Crystal record: Ag2Si4Bi5As (P1)

This crystal was modelled from AgGe2As3 (Cc) by replacing Ge by Si, then replacing 83.3% of the As by Bi in an ordered pattern.

r2SCAN: meta-GGA DFT (VASP), gave the structure
PBEsol: plane-wave DFT (VASP), relaxed for itself
PET-OMAD-S: machine-learned potential, relaxed for itself

Computing times, on virtual CPUs of a shared Intel Xeon server
Method | k-points | One run
r2SCAN (VASP) | 5×5×5 | not given
r2SCAN (GPAW) | 5×5×5 | 19 min on 8 CPUs
PBEsol (VASP) | 5×5×5 | not given
PET-OMAD-S | n/a | under 1 s on 1 CPU
One run is the wall time to compute the 12-atom cell from scratch, at fixed geometry with those k-points, plus any analysis of its bands, orbitals and charges, which differs between methods.

Triclinic, P1 (No. 1), with a = 7.395 Å, b = 7.584 Å, c = 7.634 Å, α = 60.3°, β = 73.5°, γ = 82.0°
Si (0.496, 0.523, 0.746), (0.996, 0.449, 0.281), (0.472, 0.174, 0.403), (0.002, 0.841, 0.566)
Bi (0.619, 0.861, 0.704), (0.653, 0.222, 0.029), (0.130, 0.788, 0.230), (0.112, 0.489, 0.878), (0.609, 0.504, 0.380)
As (0.130, 0.145, 0.521)
Ag (0.037, 0.122, 0.879), (0.513, 0.881, 0.076)

Property | Method and value
Formation energy (eV/atom) | r2SCAN gives 0.307, PBEsol gives 0.317, PET-OMAD-S gives 0.317
Volume per atom (Å³) | r2SCAN gives 29.71, PBEsol gives 29.00, PET-OMAD-S gives 28.20
Bulk modulus (GPa) | PET-OMAD-S gives 24

It has no band gap in r2SCAN.

At 0 K, PET-OMAD-S finds no imaginary vibration at the zone centre. In r2SCAN it is unstable against its elements.